Relaxed structures: RhNi3

Films of RhNi3 with (100) faces were cut to different thicknesses. Each has the bulk's composition, and bare surfaces. The in-plane lattice was held at the bulk's, and all atoms relaxed.

The (100) surface of RhNi3 (I4/mmm), 3.5 Å film, spin-polarized, relaxed in PBEsol:
8
Lattice="7.1771 0 0 0 3.5489 0 0 0 14.7745" pbc="T T F"
Rh 0 1.774 6.476
Ni 1.808 0 6.601
Ni 5.369 0 6.601
Ni 3.589 1.774 6.606
Ni 0 0 8.169
Ni 1.781 1.774 8.173
Ni 5.396 1.774 8.173
Rh 3.589 0 8.298

The (100) surface of RhNi3 (I4/mmm), 5.3 Å film, spin-polarized, relaxed in PBEsol:
12
Lattice="7.1771 0 0 0 3.5489 0 0 0 16.549" pbc="T T F"
Rh 0 1.774 6.486
Ni 1.777 0 6.594
Ni 5.4 0 6.594
Ni 3.589 1.774 6.564
Ni 0 0 8.275
Rh 3.589 0 8.275
Ni 1.772 1.774 8.275
Ni 5.405 1.774 8.275
Ni 1.777 0 9.955
Ni 5.4 0 9.955
Ni 3.589 1.774 9.985
Rh 0 1.774 10.063

The (100) surface of RhNi3 (I4/mmm), 7.1 Å film, spin-polarized, relaxed in PBEsol:
16
Lattice="7.1771 0 0 0 3.5489 0 0 0 18.3236" pbc="T T F"
Rh 0 1.774 6.496
Ni 3.589 1.774 6.536
Ni 1.768 0 6.586
Ni 5.409 0 6.586
Rh 3.589 0 8.23
Ni 0 0 8.272
Ni 1.78 1.774 8.264
Ni 5.397 1.774 8.264
Ni 1.808 0 10.06
Ni 5.369 0 10.06
Rh 0 1.774 10.094
Ni 3.589 1.774 10.052
Ni 1.821 1.774 11.737
Ni 5.357 1.774 11.737
Ni 0 0 11.788
Rh 3.589 0 11.828
